Computed properties of Pb2Hg4Se3S3 (P1)

Pb2Hg4Se3S3 was modelled from CdHg2S3 (Cmc21) by replacing 50% of the S by Se in an ordered pattern, then replacing Cd by Pb.

Method
r2SCAN: meta-GGA DFT (our DFT code), gave the structure
HSE06: hybrid DFT (our DFT code), relaxed for itself
PBEsol: plane-wave DFT (our DFT code), relaxed for itself

Computing times, on virtual CPUs of a shared AMD EPYC server
Method | k-points | One run
r2SCAN (our DFT code) | 4×4×4 | 2.3 min on 2 CPUs
PBEsol (our DFT code) | 4×4×4 | 1.9 min on 1 CPU
r2SCAN+rVV10 (VASP) | 4×4×4 | not given
HSE06 (our DFT code) | 3×3×3 | 2.6 min on 2 CPUs
HISS+SOC (our DFT code) | 3×3×3 | 6.4 min on 16 CPUs
One run is the wall time to compute the 12-atom cell from scratch, at fixed geometry with those k-points, plus any analysis of its bands, orbitals and charges, which differs between methods. Semilocal runs correct the energies, forces and stresses of HSE06 (our DFT code) and HISS+SOC (our DFT code) for a coarse k-mesh, and a single run's time leaves them out.

Spin-orbit coupling is left out of the properties listed below, though the crystal holds Hg and Pb. The formation energy's elemental references include the S8 molecule. The HSE06 k-mesh is coarse, which can put its gap about 0.05 eV off.

Structure
The crystal is triclinic (P1). Its primitive cell in extended XYZ format, in Å:
12
Lattice="6.0184 -3.6022 -0.0032 6.6455 4.6401 0.015 0.0075 0.0186 6.8304" pbc="T T T"
S 6.026 -1.024 0.795
S 6.669 2.104 4.227
S 2.082 -0.855 0.827
Se 2.303 1.434 4.211
Se 10.327 -0.391 0.756
Se 10.582 1.876 4.23
Pb 5.921 -0.745 3.516
Pb 6.775 1.851 0.12
Hg 2.291 1.583 0.098
Hg 4.373 2.914 3.431
Hg 4.027 -2.346 6.825
Hg 1.98 -1.124 3.377

Properties
Property | r2SCAN | HSE06 | PBEsol
Band gap (eV) | 1.36 | 2.04 | 1.11
Formation energy (eV/atom) | −0.309 | −0.310 | −0.228
Volume per atom (Å³) | 29.52 | 30.48 | 28.72
Bulk modulus (GPa) | n/a | n/a | 26

In r2SCAN the gap is indirect; the valence edge is mainly S p and Se p. r2SCAN+rVV10 in our DFT code has no result, as its relaxation didn't settle in 14 steps. TM in the program VASP has no result, as its relaxation didn't settle in 14 steps.

Stability
At 0 K, r2SCAN finds no imaginary vibration at the zone centre.